Relaxed structures: PdSi

One point defect at a time was put into PdSi: Si vacancy; Pd vacancy; Pd interstitial. The perfect cell has 32 atoms. Its lattice was held, and the atoms relaxed.

A neutral Si vacancy in PdSi (Pnma), 32-atom cell, relaxed in PBEsol:
31
Lattice="-5.5441 0 -6.0754 5.5441 0 -6.0754 5.5441 -6.9018 0" pbc="T T T"
Pd -0.021 -0.868 -10.993
Pd 2.766 -4.281 -10.287
Si 6.536 -6.039 -9.553
Si 0.999 -2.575 -9.569
Si 4.53 -4.342 -8.623
Si -1.014 -0.834 -8.623
Pd 2.744 -6.039 -8.008
Pd 8.372 -6.039 -7.954
Pd 2.792 -2.586 -7.943
Pd 5.565 -6.039 -7.256
Pd 0.027 -2.586 -7.243
Pd 5.571 -2.59 -7.243
Si 1.86 -4.379 -6.495
Si 7.317 -4.324 -6.524
Si 1.773 -0.852 -6.524
Si -3.684 -0.798 -6.495
Si 9.31 -6.039 -5.619
Si 3.752 -2.658 -5.615
Si -1.792 -2.518 -5.615
Pd -0.021 -4.308 -4.918
Pd 5.524 -4.264 -4.904
Pd -0.02 -0.913 -4.904
Pd 2.7 -4.333 -4.176
Pd 2.766 -0.895 -4.211
Pd -2.844 -0.844 -4.176
Si 6.505 -6.039 -3.559
Si 0.999 -2.602 -3.494
Si 4.558 -4.322 -2.618
Si -0.986 -0.855 -2.618
Pd 2.792 -2.59 -1.868
Pd 5.581 -6.039 -1.161
